Monoclinic RbKH4N2 from first principles

RbKH4N2 was derived from KH2N (P21/m) by replacing 50% of the K by Rb in an ordered pattern.

Method
VASP relaxed the cell in LDA, with PBE PAW potentials (H, N, K_sv, Rb_sv), a 520 eV cutoff, Gaussian smearing of 0.02 eV. That geometry also served for G0W0@PBE (VASP). A copy was also relaxed with the machine-learned potential MACE-MPA-0+D3(BJ).

Computing times, on virtual CPUs of a shared server
Method | k-points | One run
LDA (VASP) | 6×7×4 | not given
r2SCAN (VASP) | 6×7×4 | not given
B3LYP (Quantum ESPRESSO) | 3×4×2 | 2.2 min on 4 CPUs
G0W0@PBE (VASP) | 3×3×2 | not given
MACE-MPA-0+D3(BJ) | n/a | under 1 s on 1 CPU
One run is the wall time to compute the 8-atom cell from scratch, at fixed geometry with those k-points, plus any analysis of its bands, orbitals and charges, which differs between methods.

The G0W0@PBE gap is rough, as its k-mesh is coarse.

Properties
Method | Band gap (eV) | Formation energy (eV/atom) | Volume per atom (Å³) | Mean static permittivity
LDA | 2.10 | −0.540 | 12.66 | 13.4
G0W0@PBE | 4.55 | n/a | n/a | n/a
MACE-MPA-0+D3(BJ) | n/a | −0.505 | 14.22 | n/a

In LDA the gap is indirect; the valence edge is mainly N p. Local-orbital LDA in the program SIESTA disagrees on the formation energy, giving −0.677 eV/atom.

Stability
At 0 K, LDA finds no imaginary vibration at the zone centre, though MACE-MPA-0+D3(BJ) finds it unstable, with imaginary vibration at the zone centre (down to 48i cm⁻¹). Its LDA energy of mixing from KH2N and RbH2N in the P21/m structure is +6 meV/atom.

Structure
{"space_group": "Pm (No. 6)", "abc_angstrom": [4.554, 3.687, 6.094], "angles": [90, 98.19, 90], "sites": [["H", "2c", 0.6728, 0.2171, 0.1178], ["H", "2c", 0.3263, 0.2831, 0.8828], ["N", "1a", 0.7079, 0, 0.2263], ["N", "1b", 0.2932, 0.5, 0.7738], ["Rb", "1b", 0.2119, 0.5, 0.3085], ["K", "1a", 0.7888, 0, 0.6904]]}